Relaxed structures: ScTaReZn

In ScTaReZn, every Sc atom was replaced by Mg, Y or Hf. Each began in the structure of ScTaReZn, and the atoms and the lattice relaxed within its symmetry.

YTaReZn (F-43m), held on the lattice of ScTaReZn, relaxed in PBEsol (VASP):
{"group": "F-43m", "cell": {"a": 6.39}, "sites": [["Re", "4b", 0, 0, 0.5], ["Ta", "4c", 0.25, 0.25, 0.25], ["Y", "4d", 0.25, 0.25, 0.75], ["Zn", "4a", 0, 0, 0]]}
